Relaxed structures: NaBiH6

One point defect at a time was put into strained NaBiH6: H vacancy; Bi-on-Na antisite. The perfect cell has 32 atoms. Its lattice was held, and the atoms relaxed.

NaBiH6 (R-3), under -1.5% of biaxial strain in the (0001) plane, relaxed in PBE (GPAW):
{"group": "R-3", "cell": {"a": 5.008, "c": 14.852}, "sites": [["Bi", "3a", 0, 0, 0], ["H", "18f", 0.0099, 0.6443, 0.593], ["Na", "3b", 0, 0, 0.5]]}

A neutral Bi-on-Na antisite in NaBiH6 (R-3), under -1.5% of biaxial strain in the (0001) plane, 32-atom cell, relaxed in PBE (GPAW):
{"group": "R-3", "cell": {"a": 10.017, "c": 14.852}, "sites": [["Bi", "3a", 0, 0, 0], ["Bi", "3b", 0, 0, 0.5], ["Bi", "9e", 0, 0.5, 0], ["H", "18f", 0.0014, 0.3376, 0.7329], ["H", "18f", 0.0178, 0.8394, 0.4199], ["H", "18f", 0.0213, 0.1605, 0.2589], ["H", "18f", 0.0279, 0.8576, 0.0754], ["Na", "9d", 0, 0.5, 0.5]]}
